Relaxed structures: WB3

In WB3, one B atom in 24 was replaced by C, Al or P. All runs used one cell of 32 atoms, in which the atoms and the lattice relaxed.

C substituting for B in WB3 (R-3m), 1 in 24, relaxed in r2SCAN:
32
Lattice="0 5.9746 3.1507 -5.1632 -2.9852 3.1467 5.1632 -2.9852 3.1467" pbc="T T T"
W -0.005 0.001 1.55
B 0.865 -1.484 3.137
B -1.674 0.048 3.149
B 1.691 0.006 3.135
B 3.438 -0.005 3.139
C -0.855 1.495 3.149
B 0.79 1.495 3.149
B -1.674 2.941 3.149
B -0.861 4.454 3.143
B -3.432 -2.98 3.15
B -1.73 -2.968 3.17
B -0.861 -1.464 3.155
B -3.428 0.015 3.159
B 1.691 2.984 3.163
B 0.865 4.474 3.161
W 0.011 -2.982 4.724
W -2.581 -1.469 4.723
W 2.57 -1.503 4.677
W 2.583 1.473 4.721
W -0.005 2.989 4.747
W -2.593 1.507 4.767
B -0.87 -4.473 6.271
B 0.873 -4.459 6.29
B -0.853 -1.491 6.295
B 0.855 -1.491 6.295
B -1.726 0.009 6.305
B 1.735 -0.011 6.285
B -0.87 1.492 6.32
B 0.873 1.478 6.301
B 1.732 2.984 6.294
B 3.433 2.972 6.275
W 0.011 0.001 7.867

C substituting for B in WB3 (R-3m), 1 in 24, relaxed in PBEsol:
32
Lattice="0 5.9729 3.1247 -5.1613 -2.9858 3.1233 5.1613 -2.9858 3.1233" pbc="T T T"
W -0.006 0.003 1.545
B -3.43 -2.981 3.127
B -1.73 -2.97 3.144
B -0.861 -1.467 3.131
B 0.866 -1.486 3.113
B -3.428 0.01 3.133
B -1.674 0.045 3.129
B 1.692 0.003 3.112
C -0.854 1.494 3.124
B 0.79 1.494 3.124
B -1.674 2.943 3.119
B 1.692 2.984 3.136
B -0.861 4.454 3.117
B 0.866 4.473 3.135
W 2.573 -1.503 4.648
W 0.01 -2.983 4.69
W -2.581 -1.472 4.687
W -2.588 1.505 4.723
W 2.581 1.474 4.684
W -0.006 2.984 4.703
B -0.87 -4.474 6.224
B 0.872 -4.461 6.243
B -1.724 -2.993 6.238
B -0.852 -1.492 6.247
B 0.854 -1.492 6.247
B 1.733 -0.009 6.238
B 1.731 2.982 6.244
B 3.432 2.971 6.227
B -1.724 0.008 6.256
B -0.87 1.489 6.271
B 0.872 1.477 6.252
W 0.01 -0.002 7.805

Al substituting for B in WB3 (R-3m), 1 in 24, relaxed in r2SCAN:
32
Lattice="0 6.0734 3.1621 -5.3174 -3.0139 3.118 5.3174 -3.0139 3.118" pbc="T T T"
W 0.067 -0.063 1.508
B -1.918 -0.127 3.037
B 1.793 -3.016 3.15
B 3.541 -2.999 3.142
B -0.884 -1.492 3.115
B 0.898 -1.478 3.145
B 1.826 -0.009 3.122
B 3.564 0.001 3.148
Al -0.789 1.53 3.14
B 1.127 1.53 3.14
B 4.43 -1.5 3.166
B -0.884 4.552 3.165
W -0.035 -3.009 4.678
W -2.636 -1.523 4.652
W 2.589 -1.476 4.697
W -2.728 1.522 4.701
W 2.681 1.568 4.745
W 0.067 3.123 4.772
B 0.865 -4.528 6.237
B 1.705 -3.028 6.247
B -1.753 0.045 6.25
B -0.888 1.546 6.232
B -3.524 3.062 6.248
B -0.893 -1.484 6.258
B 0.849 -1.484 6.258
B -3.491 0.054 6.276
B 1.705 0.06 6.269
B -4.42 1.524 6.253
B 0.865 1.559 6.279
B -1.777 3.045 6.256
B 3.399 0.173 6.361
W -0.035 0.041 7.838

Al substituting for B in WB3 (R-3m), 1 in 24, relaxed in PBEsol:
32
Lattice="0 6.0702 3.1403 -5.3172 -3.011 3.0942 5.3172 -3.011 3.0942" pbc="T T T"
W 0.068 -0.064 1.497
B -1.919 -0.13 3.001
B 1.794 -3.014 3.128
B 3.54 -2.998 3.12
B -0.882 -1.489 3.092
B 0.898 -1.476 3.124
B 4.429 -1.498 3.145
B 1.825 -0.009 3.097
B 3.564 0.001 3.127
Al -0.788 1.53 3.117
B 1.126 1.53 3.117
B -0.882 4.548 3.143
W -0.036 -3.007 4.646
W -2.635 -1.518 4.618
W 2.588 -1.476 4.661
W -2.729 1.524 4.668
W 2.682 1.566 4.711
W 0.068 3.123 4.738
B 0.866 -4.522 6.19
B 1.704 -3.023 6.202
B -0.893 -1.481 6.211
B 0.847 -1.481 6.211
B -1.753 0.048 6.201
B -3.492 0.057 6.232
B 1.704 0.06 6.221
B -4.419 1.524 6.205
B -0.888 1.546 6.184
B 0.866 1.559 6.233
B -1.777 3.047 6.209
B -3.523 3.062 6.201
B 3.398 0.178 6.328
W -0.036 0.044 7.777

P substituting for B in WB3 (R-3m), 1 in 24, relaxed in r2SCAN:
32
Lattice="0 6.0494 3.1672 -5.2538 -3.0126 3.1444 5.2538 -3.0126 3.1444" pbc="T T T"
W 0.028 -0.03 1.541
B -0.872 -1.512 3.142
B 0.879 -1.485 3.147
B -1.824 -0.1 3.085
B 1.773 -0.013 3.125
B -1.76 -3.024 3.163
B 1.765 -3.014 3.158
P -0.835 1.518 3.156
B 1.014 1.518 3.156
B -0.872 4.549 3.169
B 0.879 4.522 3.164
W -0.006 -3.008 4.732
W -2.613 -1.511 4.695
W 2.58 -1.495 4.665
W -2.674 1.519 4.791
W 2.641 1.535 4.761
W 0.028 3.067 4.771
B -0.883 -4.512 6.275
B 0.873 -4.517 6.285
B -1.738 -3.015 6.3
B 1.714 -3.015 6.307
B -0.871 -1.494 6.3
B 0.857 -1.494 6.3
B -3.48 0.037 6.331
B -1.738 0.027 6.3
B 1.714 0.027 6.293
B -0.883 1.524 6.326
B 0.873 1.528 6.315
B -3.489 3.038 6.298
B 3.494 3.048 6.293
B 3.43 0.124 6.371
W -0.006 0.019 7.868

P substituting for B in WB3 (R-3m), 1 in 24, relaxed in PBEsol:
32
Lattice="0 6.0477 3.1406 -5.2547 -3.0122 3.1188 5.2547 -3.0122 3.1188" pbc="T T T"
W 0.031 -0.031 1.53
B -1.76 -3.023 3.135
B 1.766 -3.014 3.134
B -0.871 -1.511 3.117
B 0.88 -1.485 3.124
B -1.826 -0.102 3.057
B 1.774 -0.015 3.101
P -0.833 1.518 3.13
B 1.015 1.518 3.13
B -0.871 4.547 3.142
B 0.88 4.521 3.135
W 2.58 -1.494 4.633
W -0.007 -3.008 4.695
W -2.613 -1.511 4.657
W -2.674 1.517 4.745
W 2.641 1.534 4.721
W 0.031 3.067 4.729
B -0.884 -4.512 6.226
B 0.873 -4.516 6.234
B -0.871 -1.494 6.248
B 0.855 -1.494 6.248
B -1.738 0.027 6.247
B 1.712 0.027 6.241
B -3.488 3.037 6.244
B 3.494 3.046 6.243
B -1.738 -3.016 6.25
B 1.712 -3.016 6.256
B -3.481 0.038 6.278
B 3.429 0.125 6.321
B -0.884 1.523 6.271
B 0.873 1.527 6.263
W -0.007 0.019 7.802
